Relaxed structures from a DFT study of H on O's site in HfO2 (Pca21)

They can include metastable forms and reference structures, such as a clean host or a free molecule. Learned potentials proposed many of the starting structures, and made any amorphous part.

A periodic cell (HHf32O63, charge -3), relaxed in r2SCAN:
96
Lattice="10.4923 0 0 5.2462 -10.0601 0 5.2462 0 -10.1175" pbc="T T T"
Hf 10.676 -8.889 -10.061
Hf 18.569 -6.208 -10.07
Hf 15.917 -3.881 -10.107
Hf 8.04 -1.184 -10.055
Hf 15.838 -8.768 -9.982
Hf 13.226 -1.25 -9.994
O 14.646 -10.034 -8.863
O 11.908 -5.233 -8.921
O 17.192 -5.172 -8.906
O 14.494 -4.907 -8.871
O 19.834 -9.888 -8.804
O 9.332 -4.803 -8.844
O 6.724 -0.129 -8.816
O 11.993 -0.072 -8.811
O 14.069 -7.524 -8.726
O 11.351 -2.653 -8.596
O 11.247 -7.839 -8.285
O 8.647 -7.176 -8.276
O 5.979 -2.848 -8.312
O 8.605 -2.232 -8.287
O 16.505 -7.827 -8.222
O 13.87 -2.21 -8.24
Hf 18.243 -8.836 -7.559
Hf 7.705 -3.902 -7.587
Hf 10.369 -1.214 -7.582
Hf 12.944 -8.696 -7.468
Hf 15.375 -6.234 -7.501
Hf 10.454 -6.089 -7.49
Hf 12.876 -3.981 -7.509
Hf 5.1 -1.187 -7.549
H 10.995 -4.188 -7.049
O 6.458 -5.258 -6.353
O 9.095 -9.86 -6.288
O 14.349 -9.845 -6.319
O 9.049 -4.905 -6.306
O 14.437 -4.665 -6.27
O 6.478 -0.201 -6.291
O 11.728 -0.224 -6.304
O 7.171 -2.87 -5.777
O 12.412 -2.876 -5.75
O 9.772 -2.166 -5.795
O 7.185 -7.937 -5.729
O 9.836 -7.201 -5.722
O 15.049 -7.236 -5.723
O 4.582 -2.111 -5.713
O 12.409 -7.986 -5.601
Hf 13.268 -6.179 -5.174
Hf 8.019 -6.231 -5.064
Hf 5.434 -3.863 -5.057
Hf 10.688 -3.911 -5.119
Hf 8.055 -1.161 -5.066
Hf 10.661 -8.92 -5.004
Hf 15.913 -8.941 -5.038
Hf 13.3 -1.191 -5.04
O 11.887 -5.216 -3.859
O 9.267 -9.883 -3.751
O 14.53 -9.892 -3.765
O 6.636 -5.233 -3.828
O 14.511 -4.857 -3.788
O 9.251 -4.844 -3.826
O 11.902 -0.209 -3.772
O 6.658 -0.22 -3.739
O 5.932 -7.903 -3.255
O 8.543 -7.209 -3.258
O 8.572 -2.188 -3.27
O 11.167 -7.915 -3.205
O 13.789 -7.233 -3.159
O 5.933 -2.861 -3.237
O 11.186 -2.863 -3.223
O 3.313 -2.183 -3.243
Hf 10.325 -6.19 -2.595
Hf 7.686 -3.866 -2.578
Hf 7.675 -8.895 -2.513
Hf 5.014 -6.241 -2.543
Hf 12.922 -3.872 -2.545
Hf 5.065 -1.17 -2.474
Hf 10.284 -1.21 -2.48
Hf 12.903 -8.892 -2.445
O 6.448 -5.226 -1.317
O 11.681 -5.21 -1.31
O 3.814 -4.862 -1.26
O 9.075 -4.827 -1.298
O 8.986 -9.887 -1.229
O 14.242 -9.928 -1.204
O 1.145 -0.184 -1.236
O 6.34 -0.141 -1.187
O 9.8 -7.188 -0.871
O 7.125 -7.87 -0.77
O 7.17 -2.844 -0.83
O 4.498 -2.215 -0.759
O 4.546 -7.227 -0.704
O 1.9 -2.855 -0.72
O 9.77 -2.197 -0.678
O 12.398 -7.863 -0.647
Hf 8.066 -6.216 -0.077
Hf 5.437 -3.86 -0.046

A periodic cell (HHf32O63, charge -3, atomic moments summing to 1.4 μB), relaxed in r2SCAN:
96
Lattice="10.4923 0 0 5.2462 -10.0601 0 5.2462 0 -10.1175" pbc="T T T"
Hf 10.667 -8.884 -10.064
Hf 15.91 -8.858 -10.067
Hf 18.573 -6.212 -10.063
Hf 15.91 -3.881 -10.094
Hf 8.054 -1.195 -10.092
Hf 13.258 -1.246 -10.023
O 11.913 -5.223 -8.878
O 17.177 -5.205 -8.856
O 14.534 -4.895 -8.868
O 14.589 -9.932 -8.839
O 19.819 -9.889 -8.817
O 9.313 -4.789 -8.834
O 6.701 -0.185 -8.837
O 11.98 -0.092 -8.838
O 11.313 -2.66 -8.566
O 13.884 -7.321 -8.449
O 11.224 -7.887 -8.283
O 16.473 -7.842 -8.294
O 8.615 -7.185 -8.283
O 5.974 -2.864 -8.297
O 8.593 -2.194 -8.305
O 13.871 -2.199 -8.268
Hf 12.93 -8.863 -7.559
Hf 18.225 -8.84 -7.564
Hf 15.516 -6.192 -7.552
Hf 7.724 -3.885 -7.579
Hf 5.074 -1.207 -7.55
Hf 10.354 -1.204 -7.563
Hf 12.868 -3.949 -7.484
Hf 10.445 -6.1 -7.44
H 10.995 -4.222 -7.043
O 9.078 -9.866 -6.303
O 14.326 -9.851 -6.301
O 6.472 -5.246 -6.327
O 9.007 -4.891 -6.291
O 14.459 -4.688 -6.305
O 6.476 -0.214 -6.308
O 11.689 -0.155 -6.32
O 7.143 -7.899 -5.753
O 12.381 -7.91 -5.757
O 15.011 -7.201 -5.803
O 7.161 -2.867 -5.775
O 12.378 -2.756 -5.821
O 9.765 -2.184 -5.826
O 9.759 -7.252 -5.71
O 4.573 -2.116 -5.711
Hf 13.246 -6.119 -5.165
Hf 15.885 -8.886 -5.052
Hf 10.742 -3.989 -5.15
Hf 5.431 -3.86 -5.059
Hf 8.074 -1.196 -5.06
Hf 10.683 -8.905 -5.033
Hf 8.029 -6.227 -5.04
Hf 13.284 -1.163 -5.043
O 9.276 -9.866 -3.763
O 14.539 -9.894 -3.771
O 11.879 -5.273 -3.779
O 6.625 -5.235 -3.806
O 9.258 -4.867 -3.794
O 14.498 -4.832 -3.789
O 6.672 -0.216 -3.767
O 11.897 -0.193 -3.782
O 5.942 -7.89 -3.252
O 8.584 -2.196 -3.258
O 11.181 -7.924 -3.213
O 8.548 -7.214 -3.213
O 13.816 -7.239 -3.203
O 5.949 -2.865 -3.237
O 11.216 -2.872 -3.221
O 3.319 -2.175 -3.244
Hf 7.704 -3.884 -2.56
Hf 7.68 -8.898 -2.507
Hf 12.941 -8.895 -2.486
Hf 5.02 -6.222 -2.542
Hf 10.324 -6.202 -2.549
Hf 12.919 -3.87 -2.534
Hf 5.073 -1.179 -2.515
Hf 10.31 -1.216 -2.502
O 6.453 -5.24 -1.29
O 11.69 -5.221 -1.258
O 3.823 -4.866 -1.256
O 9.079 -4.845 -1.27
O 9.041 -9.886 -1.241
O 14.276 -9.923 -1.222
O 1.178 -0.196 -1.245
O 6.397 -0.18 -1.225
O 9.797 -7.211 -0.757
O 7.186 -2.862 -0.805
O 4.519 -2.206 -0.762
O 7.153 -7.899 -0.724
O 12.421 -7.877 -0.686
O 4.548 -7.227 -0.715
O 1.918 -2.865 -0.705
O 9.79 -2.199 -0.694
Hf 8.05 -6.216 -0.012
Hf 5.442 -3.862 -0.022

A periodic cell (HHf32O63, charge -2, atomic moments summing to 0.7 μB), relaxed in r2SCAN:
96
Lattice="10.4923 0 0 5.2462 -10.0601 0 5.2462 0 -10.1175" pbc="T T T"
Hf 10.657 -8.863 -10.062
Hf 15.891 -8.849 -10.091
Hf 18.566 -6.206 -10.066
Hf 15.891 -3.874 -10.109
Hf 8.024 -1.18 -10.106
Hf 13.246 -1.22 -10.045
O 14.551 -9.903 -8.857
O 11.88 -5.186 -8.936
O 17.156 -5.202 -8.869
O 14.523 -4.897 -8.862
O 19.79 -9.88 -8.826
O 9.292 -4.788 -8.832
O 6.67 -0.177 -8.841
O 11.932 -0.11 -8.843
O 11.232 -2.727 -8.465
O 13.887 -7.307 -8.44
O 11.229 -7.865 -8.285
O 16.47 -7.842 -8.305
O 8.613 -7.175 -8.283
O 5.941 -2.866 -8.297
O 8.555 -2.167 -8.301
O 13.798 -2.185 -8.261
Hf 12.922 -8.869 -7.574
Hf 18.218 -8.84 -7.583
Hf 15.534 -6.195 -7.58
Hf 7.704 -3.865 -7.591
Hf 5.042 -1.204 -7.564
Hf 10.324 -1.172 -7.596
Hf 12.817 -3.944 -7.48
Hf 10.471 -6.055 -7.45
H 12.506 -5.964 -6.928
O 14.319 -9.85 -6.319
O 9.07 -9.85 -6.306
O 6.456 -5.231 -6.343
O 9.042 -4.855 -6.299
O 14.381 -4.746 -6.283
O 6.445 -0.218 -6.317
O 11.696 -0.194 -6.318
O 7.16 -7.898 -5.767
O 15.018 -7.207 -5.812
O 7.149 -2.863 -5.773
O 9.752 -2.151 -5.816
O 12.411 -7.971 -5.701
O 9.829 -7.174 -5.705
O 12.382 -2.87 -5.726
O 4.536 -2.132 -5.733
Hf 15.889 -8.898 -5.06
Hf 8.027 -6.212 -5.056
Hf 13.26 -6.197 -5.104
Hf 5.403 -3.86 -5.065
Hf 10.625 -3.869 -5.112
Hf 8.032 -1.166 -5.064
Hf 10.658 -8.901 -5.037
Hf 13.269 -1.171 -5.045
O 9.261 -9.873 -3.778
O 14.519 -9.875 -3.784
O 6.625 -5.221 -3.825
O 11.87 -5.21 -3.848
O 9.236 -4.852 -3.793
O 14.498 -4.841 -3.784
O 6.648 -0.198 -3.774
O 11.885 -0.184 -3.787
O 5.927 -7.879 -3.269
O 8.561 -2.179 -3.265
O 11.171 -7.902 -3.217
O 8.541 -7.207 -3.241
O 13.795 -7.217 -3.23
O 5.924 -2.857 -3.249
O 11.186 -2.846 -3.192
O 3.303 -2.168 -3.238
Hf 10.305 -6.196 -2.554
Hf 7.674 -3.864 -2.556
Hf 7.665 -8.884 -2.516
Hf 12.925 -8.886 -2.495
Hf 5.03 -6.207 -2.539
Hf 12.9 -3.861 -2.541
Hf 5.052 -1.172 -2.513
Hf 10.286 -1.186 -2.496
O 9.028 -9.869 -1.256
O 6.436 -5.218 -1.311
O 11.675 -5.214 -1.288
O 3.807 -4.848 -1.257
O 9.058 -4.829 -1.272
O 14.265 -9.9 -1.232
O 1.163 -0.177 -1.246
O 6.39 -0.165 -1.239
O 9.782 -7.198 -0.773
O 7.148 -2.842 -0.785
O 7.139 -7.878 -0.735
O 12.409 -7.869 -0.692
O 4.534 -7.214 -0.729
O 1.898 -2.862 -0.7
O 4.504 -2.173 -0.742
O 9.767 -2.181 -0.686
Hf 8.037 -6.2 -0.012
Hf 5.409 -3.852 -0.021

A periodic cell (HHf32O63, atomic moments summing to 0.7 μB), relaxed in r2SCAN:
96
Lattice="10.4923 0 0 5.2462 -10.0601 0 5.2462 0 -10.1175" pbc="T T T"
Hf 10.667 -8.881 -10.096
Hf 15.909 -8.87 -10.111
Hf 13.287 -6.196 -10.092
Hf 10.657 -3.833 -10.11
Hf 13.274 -1.182 -10.097
O 14.527 -9.866 -8.862
O 17.151 -5.215 -8.864
O 9.274 -4.812 -8.853
O 14.529 -4.848 -8.855
O 6.659 -0.193 -8.853
O 11.913 -0.15 -8.855
O 19.778 -9.876 -8.846
O 11.896 -5.233 -8.782
O 11.214 -2.77 -8.4
O 11.203 -7.888 -8.297
O 16.458 -7.87 -8.303
O 8.602 -7.181 -8.298
O 13.835 -7.216 -8.308
O 5.952 -2.859 -8.312
O 8.569 -2.165 -8.309
O 13.808 -2.179 -8.296
Hf 12.935 -8.885 -7.588
Hf 18.204 -8.876 -7.586
Hf 10.319 -6.165 -7.569
Hf 15.559 -6.195 -7.588
Hf 7.694 -3.85 -7.588
Hf 5.074 -1.177 -7.586
Hf 10.315 -1.153 -7.602
Hf 12.884 -3.835 -7.535
O 9.086 -9.869 -6.322
O 14.329 -9.861 -6.326
H 11.78 -5.359 -6.278
O 6.444 -5.214 -6.324
O 9.069 -4.857 -6.307
O 14.286 -4.872 -6.311
O 6.454 -0.194 -6.321
O 11.716 -0.207 -6.327
O 7.185 -7.901 -5.773
O 12.425 -7.905 -5.761
O 9.826 -7.169 -5.752
O 15.065 -7.22 -5.77
O 7.161 -2.857 -5.776
O 4.528 -2.188 -5.789
O 9.782 -2.154 -5.79
O 12.414 -2.909 -5.743
Hf 10.632 -3.844 -5.098
Hf 8.04 -1.167 -5.06
Hf 13.293 -1.176 -5.052
Hf 10.668 -8.884 -5.05
Hf 15.925 -8.909 -5.049
Hf 13.35 -6.262 -5.017
Hf 8.034 -6.211 -5.041
Hf 5.415 -3.857 -5.048
O 11.898 -5.215 -3.885
O 9.285 -9.885 -3.801
O 14.533 -9.876 -3.791
O 6.661 -5.224 -3.781
O 14.546 -4.857 -3.783
O 9.272 -4.845 -3.792
O 6.663 -0.19 -3.791
O 11.913 -0.192 -3.792
O 8.576 -7.216 -3.251
O 5.952 -2.858 -3.256
O 11.195 -2.852 -3.256
O 3.332 -2.183 -3.259
O 8.577 -2.177 -3.258
O 5.953 -7.888 -3.246
O 11.203 -7.89 -3.24
O 13.833 -7.21 -3.213
Hf 12.931 -3.864 -2.556
Hf 7.694 -8.889 -2.516
Hf 12.94 -8.901 -2.508
Hf 5.091 -6.202 -2.497
Hf 10.311 -6.205 -2.541
Hf 7.703 -3.854 -2.528
Hf 5.072 -1.176 -2.527
Hf 10.318 -1.183 -2.516
O 9.07 -9.876 -1.268
O 14.312 -9.879 -1.253
O 11.699 -5.22 -1.302
O 3.823 -4.841 -1.271
O 9.075 -4.842 -1.264
O 1.2 -0.184 -1.262
O 6.443 -0.183 -1.261
O 6.458 -5.216 -1.23
O 7.164 -7.882 -0.714
O 12.412 -7.881 -0.71
O 4.546 -7.197 -0.7
O 9.781 -7.194 -0.724
O 1.908 -2.86 -0.737
O 7.162 -2.85 -0.743
O 4.525 -2.175 -0.738
O 9.779 -2.177 -0.713
Hf 13.292 -6.191 0
Hf 10.658 -3.865 -0.003
Hf 2.784 -1.18 -0.003

A periodic cell (HHf32O63, charge -1), relaxed in r2SCAN:
96
Lattice="10.4923 0 0 5.2462 -10.0601 0 5.2462 0 -10.1175" pbc="T T T"
Hf 10.654 -8.87 -10.069
Hf 15.889 -8.859 -10.11
Hf 13.276 -6.193 -10.107
Hf 18.55 -6.201 -10.09
Hf 13.248 -1.207 -10.063
O 14.522 -9.874 -8.867
O 11.864 -5.192 -8.862
O 17.14 -5.208 -8.882
O 14.518 -4.875 -8.863
O 11.906 -0.124 -8.854
O 19.768 -9.878 -8.837
O 9.271 -4.788 -8.839
O 6.651 -0.184 -8.847
O 13.846 -7.25 -8.362
O 11.207 -2.749 -8.425
O 11.208 -7.876 -8.277
O 16.45 -7.853 -8.306
O 8.592 -7.168 -8.281
O 5.928 -2.862 -8.315
O 8.546 -2.158 -8.306
O 13.777 -2.18 -8.264
Hf 12.916 -8.875 -7.576
Hf 18.203 -8.85 -7.591
Hf 15.548 -6.185 -7.599
Hf 7.678 -3.851 -7.598
Hf 5.037 -1.196 -7.578
Hf 10.31 -1.149 -7.616
Hf 10.391 -6.087 -7.499
Hf 12.817 -3.905 -7.476
H 12.282 -5.902 -6.705
O 14.325 -9.851 -6.33
O 9.074 -9.84 -6.313
O 6.433 -5.216 -6.341
O 9.011 -4.834 -6.294
O 14.332 -4.796 -6.282
O 6.435 -0.218 -6.323
O 11.701 -0.197 -6.327
O 7.176 -7.897 -5.769
O 15.049 -7.209 -5.793
O 7.139 -2.852 -5.778
O 4.518 -2.154 -5.758
O 9.75 -2.131 -5.821
O 12.451 -8.009 -5.668
O 9.869 -7.124 -5.711
O 12.373 -2.879 -5.719
Hf 15.903 -8.909 -5.056
Hf 13.332 -6.258 -5.057
Hf 5.396 -3.856 -5.061
Hf 10.558 -3.816 -5.111
Hf 8.014 -1.151 -5.07
Hf 13.272 -1.167 -5.055
Hf 10.661 -8.893 -5.04
Hf 8.019 -6.207 -5.048
O 11.871 -5.228 -3.947
O 9.261 -9.881 -3.789
O 14.514 -9.878 -3.791
O 6.633 -5.222 -3.808
O 14.515 -4.862 -3.783
O 9.239 -4.848 -3.788
O 6.637 -0.203 -3.78
O 11.887 -0.192 -3.79
O 5.931 -7.886 -3.259
O 8.547 -7.215 -3.25
O 3.306 -2.183 -3.253
O 8.558 -2.181 -3.275
O 11.174 -7.904 -3.214
O 13.812 -7.223 -3.214
O 5.921 -2.862 -3.248
O 11.175 -2.859 -3.208
Hf 10.294 -6.204 -2.559
Hf 12.898 -3.872 -2.575
Hf 7.667 -8.888 -2.514
Hf 12.921 -8.901 -2.501
Hf 5.056 -6.207 -2.513
Hf 7.675 -3.855 -2.543
Hf 5.047 -1.178 -2.518
Hf 10.288 -1.187 -2.504
O 9.036 -9.872 -1.265
O 6.439 -5.216 -1.271
O 11.68 -5.221 -1.326
O 3.804 -4.843 -1.267
O 9.055 -4.834 -1.27
O 1.168 -0.18 -1.254
O 6.403 -0.173 -1.252
O 14.277 -9.893 -1.243
O 7.142 -2.843 -0.766
O 7.143 -7.879 -0.72
O 12.404 -7.875 -0.699
O 4.536 -7.203 -0.708
O 9.769 -7.192 -0.75
O 1.895 -2.867 -0.724
O 4.505 -2.168 -0.732
O 9.758 -2.179 -0.697
Hf 10.641 -3.872 -0.014
Hf 5.399 -3.841 -0.008
Hf 2.764 -1.182 0.001

A periodic cell (HHf32O63, charge -2, atomic moments summing to 0.7 μB), relaxed in r2SCAN:
96
Lattice="10.4923 0 0 5.2462 -10.0601 0 5.2462 0 -10.1175" pbc="T T T"
Hf 10.671 -8.871 -10.054
Hf 15.924 -8.869 -10.095
Hf 13.295 -6.2 -10.113
Hf 18.589 -6.217 -10.062
Hf 15.915 -3.874 -10.111
Hf 8.045 -1.182 -10.106
Hf 13.257 -1.228 -10.047
O 14.562 -9.885 -8.852
O 11.929 -5.185 -8.872
O 17.18 -5.214 -8.859
O 14.555 -4.879 -8.873
O 19.81 -9.892 -8.824
O 9.315 -4.782 -8.826
O 6.687 -0.189 -8.838
O 11.963 -0.095 -8.847
O 11.302 -2.651 -8.55
O 11.226 -7.883 -8.266
O 16.471 -7.855 -8.3
O 8.621 -7.193 -8.287
O 13.854 -7.233 -8.345
O 5.968 -2.869 -8.301
O 8.585 -2.175 -8.309
O 13.853 -2.19 -8.27
Hf 12.929 -8.86 -7.566
Hf 18.237 -8.849 -7.575
Hf 15.571 -6.193 -7.59
Hf 7.721 -3.872 -7.584
Hf 5.08 -1.202 -7.565
Hf 10.33 -1.171 -7.587
Hf 12.854 -3.895 -7.52
Hf 10.458 -6.073 -7.402
H 10.992 -4.201 -7.02
O 9.08 -9.88 -6.306
O 14.33 -9.856 -6.311
O 6.447 -5.236 -6.329
O 8.984 -4.88 -6.272
O 14.372 -4.797 -6.327
O 6.467 -0.211 -6.31
O 11.706 -0.207 -6.317
O 7.151 -7.913 -5.763
O 15.028 -7.214 -5.801
O 7.152 -2.865 -5.776
O 9.766 -2.179 -5.832
O 12.407 -7.919 -5.736
O 9.773 -7.244 -5.699
O 12.406 -2.893 -5.743
O 4.545 -2.16 -5.744
Hf 15.897 -8.903 -5.056
Hf 13.279 -6.177 -5.118
Hf 10.664 -3.955 -5.121
Hf 5.415 -3.87 -5.067
Hf 8.064 -1.191 -5.063
Hf 10.672 -8.912 -5.034
Hf 8.025 -6.242 -5.032
Hf 13.28 -1.186 -5.046
O 9.273 -9.886 -3.782
O 14.537 -9.891 -3.778
O 6.634 -5.235 -3.806
O 11.905 -5.239 -3.823
O 9.267 -4.876 -3.784
O 14.513 -4.845 -3.797
O 6.671 -0.209 -3.776
O 11.901 -0.201 -3.784
O 5.947 -7.893 -3.255
O 5.944 -2.871 -3.255
O 8.583 -2.196 -3.267
O 11.185 -7.919 -3.209
O 8.555 -7.218 -3.205
O 13.815 -7.227 -3.211
O 11.199 -2.873 -3.203
O 3.322 -2.179 -3.246
Hf 7.701 -3.878 -2.556
Hf 7.679 -8.902 -2.505
Hf 12.95 -8.899 -2.494
Hf 5.043 -6.218 -2.536
Hf 10.325 -6.212 -2.531
Hf 12.92 -3.867 -2.537
Hf 5.076 -1.186 -2.522
Hf 10.31 -1.206 -2.5
O 9.06 -9.879 -1.257
O 6.456 -5.239 -1.279
O 11.699 -5.224 -1.274
O 3.829 -4.861 -1.261
O 9.077 -4.844 -1.271
O 14.286 -9.913 -1.229
O 1.187 -0.189 -1.244
O 6.418 -0.188 -1.24
O 7.178 -2.857 -0.806
O 4.52 -2.192 -0.757
O 7.169 -7.899 -0.703
O 12.425 -7.877 -0.696
O 4.556 -7.223 -0.722
O 9.796 -7.201 -0.724
O 1.921 -2.863 -0.706
O 9.785 -2.191 -0.69
Hf 5.431 -3.853 -0.021

A periodic cell (HHf32O63, charge -3), relaxed in r2SCAN:
96
Lattice="10.4923 0 0 5.2462 -10.0601 0 5.2462 0 -10.1175" pbc="T T T"
Hf 10.648 -8.867 -10.051
Hf 18.556 -6.201 -10.065
Hf 15.882 -3.884 -10.092
Hf 8.029 -1.191 -10.091
Hf 15.873 -8.831 -10.049
Hf 13.22 -1.257 -9.994
O 11.861 -5.22 -8.95
O 17.157 -5.195 -8.867
O 14.508 -4.922 -8.874
O 14.572 -9.952 -8.838
O 19.799 -9.882 -8.806
O 9.289 -4.781 -8.842
O 6.679 -0.181 -8.831
O 11.948 -0.083 -8.825
O 11.288 -2.665 -8.571
O 13.918 -7.38 -8.511
O 11.236 -7.863 -8.282
O 16.475 -7.828 -8.282
O 8.611 -7.169 -8.283
O 5.946 -2.869 -8.283
O 8.569 -2.19 -8.286
O 13.812 -2.189 -8.232
Hf 12.92 -8.875 -7.565
Hf 18.221 -8.83 -7.571
Hf 7.707 -3.885 -7.584
Hf 10.336 -1.217 -7.571
Hf 15.482 -6.196 -7.545
Hf 10.468 -6.037 -7.461
Hf 5.039 -1.211 -7.546
Hf 12.771 -3.988 -7.437
H 12.699 -6.007 -7.01
O 9.073 -9.844 -6.291
O 14.319 -9.847 -6.303
O 6.468 -5.248 -6.341
O 9.043 -4.887 -6.301
O 14.43 -4.699 -6.282
O 6.453 -0.218 -6.306
O 11.693 -0.195 -6.31
O 7.156 -7.91 -5.75
O 15.014 -7.21 -5.795
O 7.156 -2.872 -5.768
O 9.751 -2.152 -5.789
O 12.397 -7.951 -5.717
O 9.822 -7.18 -5.698
O 12.385 -2.838 -5.721
O 4.555 -2.107 -5.703
Hf 15.882 -8.908 -5.052
Hf 8.017 -6.219 -5.054
Hf 13.243 -6.163 -5.129
Hf 5.408 -3.858 -5.065
Hf 10.673 -3.915 -5.145
Hf 8.038 -1.173 -5.051
Hf 10.66 -8.897 -5.03
Hf 13.271 -1.168 -5.032
O 9.261 -9.863 -3.759
O 14.514 -9.874 -3.765
O 6.607 -5.227 -3.831
O 11.852 -5.21 -3.817
O 9.22 -4.852 -3.805
O 14.483 -4.834 -3.784
O 6.649 -0.197 -3.759
O 11.881 -0.183 -3.776
O 5.917 -7.881 -3.262
O 8.556 -2.179 -3.254
O 11.166 -7.902 -3.216
O 8.53 -7.207 -3.234
O 13.775 -7.215 -3.197
O 5.92 -2.854 -3.247
O 11.187 -2.836 -3.177
O 3.298 -2.16 -3.221
Hf 10.301 -6.189 -2.563
Hf 7.673 -3.873 -2.573
Hf 7.657 -8.885 -2.507
Hf 12.915 -8.886 -2.467
Hf 5.006 -6.214 -2.545
Hf 12.89 -3.856 -2.533
Hf 5.051 -1.168 -2.502
Hf 10.271 -1.196 -2.476
O 6.436 -5.225 -1.325
O 11.668 -5.215 -1.275
O 3.803 -4.853 -1.259
O 9.057 -4.83 -1.28
O 9.004 -9.875 -1.236
O 14.239 -9.917 -1.206
O 1.147 -0.18 -1.233
O 6.356 -0.155 -1.214
O 9.78 -7.204 -0.797
O 7.154 -2.849 -0.82
O 4.492 -2.189 -0.753
O 7.124 -7.881 -0.738
O 12.398 -7.867 -0.671
O 4.527 -7.22 -0.722
O 1.893 -2.867 -0.685
O 9.761 -2.188 -0.663
Hf 8.036 -6.206 -0.025
Hf 5.421 -3.856 -0.036
